Monoclinic CeY3Rh4P4 from first principles

This crystal was modelled from LaRhP (I41md) by replacing La by Y, then replacing 25% of the Y by Ce in an ordered pattern.

Method
We optimised the atoms and lattice with plane-wave r2SCAN in our DFT code, keeping the symmetry. For comparison we relaxed it with the hybrid HSE06 (our DFT code) and PBEsol (our DFT code).

Computing times, on virtual CPUs of a shared AMD EPYC server
Method | k-points | One run
r2SCAN (our DFT code) | 6×6×6 | 2.8 min on 4 CPUs
r2SCAN (VASP) | 6×6×6 | not given
PBEsol (our DFT code) | 6×6×6 | 3 min on 1 CPU
HISS (our DFT code) | 6×6×6 | 5.8 min on 16 CPUs
HSE06 (our DFT code) | 6×6×6 | 5.6 min on 16 CPUs
One run is the wall time to compute the 12-atom cell from scratch, at fixed geometry with those k-points, plus any analysis of its bands, orbitals and charges, which differs between methods.

The formation energy's elemental references include orthorhombic P. HSE06 tends to make a metal's bands too wide and its moments too large, so a GGA is often nearer to measurement. The density of states is a broadened average over interpolated bands, and can be 20% or more from the value at the Fermi level itself.

Structure
The crystal is monoclinic (C2). Its primitive cell in extended XYZ format, in Å:
12
Lattice="3.949 3.9626 0 3.949 -3.9627 0 -1.9745 -1.9813 -7.1482" pbc="T T T"
P 3.949 0 -6.012
P 0 0 -6.004
P 3.944 1.965 -2.465
P 3.954 -1.965 -2.465
Rh 1.974 1.981 -1.212
Rh 1.975 -1.981 -1.222
Rh -0.003 -1.982 -4.807
Rh 3.952 -1.98 -4.807
Ce 0 0 -0.018
Y 1.975 -1.981 -7.138
Y 1.97 -0.005 -3.578
Y 1.979 -3.958 -3.578

Properties
Property | Method and value
Formation energy (eV/atom) | r2SCAN gives −1.401, HSE06 gives −1.499, PBEsol gives −1.302
Volume per atom (Å³) | r2SCAN gives 18.64, HSE06 gives 18.34, PBEsol gives 18.18
Density of states within 0.4 eV of E_F (states/eV per atom) | r2SCAN gives 0.85, HSE06 gives 0.41, PBEsol gives 0.93

It has no band gap in r2SCAN. It has none in HISS or HSE06 either.

Stability
At 0 K, the machine-learned potential PET-OMat-S finds no imaginary vibration in a supercell of 48 atoms.